Relaxed structures: FeS

The amount of Sb in FeS was varied, by putting it in place of one S atom in cells of 32, 16 and 8 atoms. In each cell the atoms and the lattice relaxed.

Sb substituting for S in FeS (P4/nmm), 6.25% Sb, relaxed in rev-vdW-DF2 (VASP):
{"group": "I4mm", "cell": {"a": 10.113, "c": 10.231}, "sites": [["Fe", "8c", 0.1252, 0.1252, 0.3714], ["Fe", "8c", 0.1277, 0.1277, 0.885], ["Fe", "16e", 0.1244, 0.3753, 0.3755], ["S", "2a", 0, 0, 0.2517], ["S", "4b", 0, 0.5, 0.2544], ["S", "8c", 0.2474, 0.2474, 0.7565], ["S", "8d", 0, 0.2488, 0.4927], ["S", "8d", 0, 0.2527, 0.9992], ["Sb", "2a", 0, 0, 0.7168]]}

Sb substituting for S in FeS (P4/nmm), 12.5% Sb, relaxed in rev-vdW-DF2 (VASP):
{"group": "I4mm", "cell": {"a": 7.157, "c": 10.519}, "sites": [["Fe", "8d", 0, 0.2484, 0.5006], ["Fe", "8d", 0, 0.2556, 0.0065], ["S", "2a", 0, 0, 0.3819], ["S", "4b", 0, 0.5, 0.3856], ["S", "8c", 0.2492, 0.2492, 0.619], ["Sb", "2a", 0, 0, 0.8424]]}

Sb substituting for S in FeS (P4/nmm), 25% Sb, relaxed in rev-vdW-DF2 (VASP):
{"group": "I4mm", "cell": {"a": 5.063, "c": 10.979}, "sites": [["Fe", "8c", 0.2472, 0.2472, 0.2432], ["S", "2a", 0, 0, 0.3574], ["S", "4b", 0, 0.5, 0.1332], ["Sb", "2a", 0, 0, 0.9034]]}
